Monoclinic VOI from first principles

VOI was built from FeOBr (Pmmn) by replacing Br by I, then replacing Fe by V.

Structure relaxed by rVV10 in our DFT code. Relaxed separately: r2SCAN+rVV10 (VASP).

Computing times, on virtual CPUs of a shared AMD EPYC server
Method | k-points | One run
rVV10 (our DFT code) | 5×5×3 | 65 s on 1 CPU
r2SCAN+rVV10 (VASP) | 5×5×3 | not given
HSE06 (our DFT code) | 3×3×2 | 74 s on 2 CPUs
PBE0 (our DFT code) | 3×3×2 | 75 s on 2 CPUs
PBEsol+DMFT (w2dynamics) | 10×10×4 | not given
One run is the wall time to compute the 12-atom cell from scratch, at fixed geometry with those k-points, plus any analysis of its bands, orbitals and charges, which differs between methods. DMFT's k-points and times are for primitive cells, which can have fewer atoms, and one run covers its bands and all the iterations of its loop.

Spin-orbit coupling is left out of the properties listed below, though the crystal holds I. The formation energy's elemental references include the I2 molecule. Bulk VOI was computed with one antiparallel order, which can lower its symmetry. At its relaxed geometry under rVV10, the parallel order ends about 50 meV per magnetic atom higher, and no other order was tried. The geometry comes from the rVV10 functional, which tends to make lattice constants too large, by up to about 3%.

Property | Method and value
Band gap (eV) | rVV10 gives 0.00, r2SCAN+rVV10 gives 0.43
Formation energy (eV/atom) | rVV10 gives −1.645, r2SCAN+rVV10 gives −1.874
Volume per atom (Å³) | rVV10 gives 20.38, r2SCAN+rVV10 gives 20.58
Bulk modulus (GPa) | rVV10 gives 45

It has no band gap in rVV10. Dynamical mean-field theory (PBEsol+DMFT in w2dynamics; U = 5.8 eV and J = 0.64 eV on V d; a static U of 3 eV on I p and 8 eV on O p) describes the paramagnet at 600 K. Such results depend on U and J, and some true Mott insulators stay metals. The paramagnet is a metal whose quasiparticles are damped, so its mass enhancement is rough. It has a mass enhancement of 4.8 and unscreened d moments of up to 1.9 μB.

At 0 K, rVV10 finds no imaginary vibration at the zone centre.

The crystal is monoclinic (P2/c). Its 12-atom cell in JSON:
{"lattice_angstrom": [[-3.5454, -3.8818, 0.0], [-3.6052, 3.9344, 0.0], [0.0, 0.0, -8.7513]], "species": ["O", "O", "O", "O", "V", "V", "V", "V", "I", "I", "I", "I"], "fractional": [[0.75, 0.25, 0.9401], [0.75, 0.75, 0.0599], [0.25, 0.75, 0.9401], [0.25, 0.25, 0.0599], [0.0, 0.0, 0.9207], [0.5, 0.0, 0.0793], [0.5, 0.5, 0.9207], [0.0, 0.5, 0.0793], [0.75, 0.25, 0.3187], [0.75, 0.75, 0.6813], [0.25, 0.75, 0.3187], [0.25, 0.25, 0.6813]]}